Crystal record: LiKO (R3m)

LiKO was derived from CsKO (R3m) by replacing Cs by Li.

Structure relaxed by PBEsol in the program VASP. Also run on that structure: the hybrid HSE06 (VASP) and r2SCAN (Quantum ESPRESSO). Relaxed separately: the machine-learned potential MACE-MPA-0.

Computing times, on virtual CPUs of a shared Intel Xeon server
Method | k-points | One run
PBEsol (VASP) | 10×10×10 | not given
r2SCAN (Quantum ESPRESSO) | 10×10×10 | 2.8 min on 6 CPUs
TASK (VASP) | 10×10×10 | not given
HSEsol (VASP) | 6×6×6 | not given
HSE06 (VASP) | 6×6×6 | not given
RPA@r2SCAN (VASP) | n/a | not given
HSE06+BSE (VASP) | 9×9×9 | not given
MACE-MPA-0 | n/a | under 1 s on 1 CPU
One run is the wall time to compute the 3-atom cell from scratch, at fixed geometry with those k-points, plus any analysis of its bands, orbitals and charges, which differs between methods. The time of a method with +BSE in its name includes its semilocal bands and screening, but not the run whose gap it borrows. The RPA's time for a cell covers about twenty starts of its program, on the primitive cell and several k-meshes, which count as one run.

A machine-learned potential finds that this structure, once disturbed, distorts and gains at least 50 meV per atom.

Property | Method and value
Band gap (eV) | PBEsol gives 1.91, HSE06 gives 3.34, r2SCAN gives 2.36
Formation energy (eV/atom) | PBEsol gives −1.344, MACE-MPA-0 gives −1.386
Volume per atom (Å³) | PBEsol gives 15.20, MACE-MPA-0 gives 15.56
Mean static permittivity | PBEsol gives 7.8
Harmonic-mean electron mass (m_e) | PBEsol gives 0.434
Long-wavelength refractive index | PBEsol gives 1.80
Highest TO phonon at Γ (cm⁻¹) | PBEsol gives 470, MACE-MPA-0 gives 469

In PBEsol the gap is indirect; the valence edge is mainly O p. TASK in the program VASP disagrees on the band gap, giving 4.82 eV. Excitons were added by the Bethe-Salpeter equation (HSE06+BSE, in VASP), on r2SCAN bands moved rigidly to the gap of HSE06. In tests, such excitons' binding energies lay 10 to 90% above those of published calculations. The ions are held still. In a polar crystal their screening weakens the real binding, at times severalfold if it is well under 1 eV. The equation's k-mesh and limited bands can put its refractive index 5% off, or 10% near the absorption edge. HSE06's gap is often 1 to 3 eV too narrow in a wide-gap crystal, and about 1 eV in a thin film, which puts the excitons too low by as much, and an index up to 15% too high. In HSE06+BSE, the lowest direct exciton's binding energy is 0.75 eV, the lowest bright exciton's energy is 2.65 eV and the mean refractive index at 589 nm is 2.03. The binding energy counts from the smallest direct gap, and that exciton is bright.

At 0 K, PBEsol finds almost no stiffness against one strain. The RPA's numerical error is about 5 meV per atom in a crystal with a clear gap and 15 in one without, or at times three times that, so it doesn't resolve smaller differences. In RPA@r2SCAN (VASP), at the PBEsol geometry and so with some strain energy, this crystal's formation energy from the elements is −1.458 eV/atom.

data_LiKO
_symmetry_space_group_name_H-M 'R3m'
_symmetry_Int_Tables_number 160
_cell_length_a 3.442
_cell_length_b 3.442
_cell_length_c 13.326
_cell_angle_alpha 90
_cell_angle_beta 90
_cell_angle_gamma 120
loop_
_atom_site_label
_atom_site_fract_x
_atom_site_fract_y
_atom_site_fract_z
O1 0 0 0.7084
K1 0 0 0.5034
Li1 0 0 0.022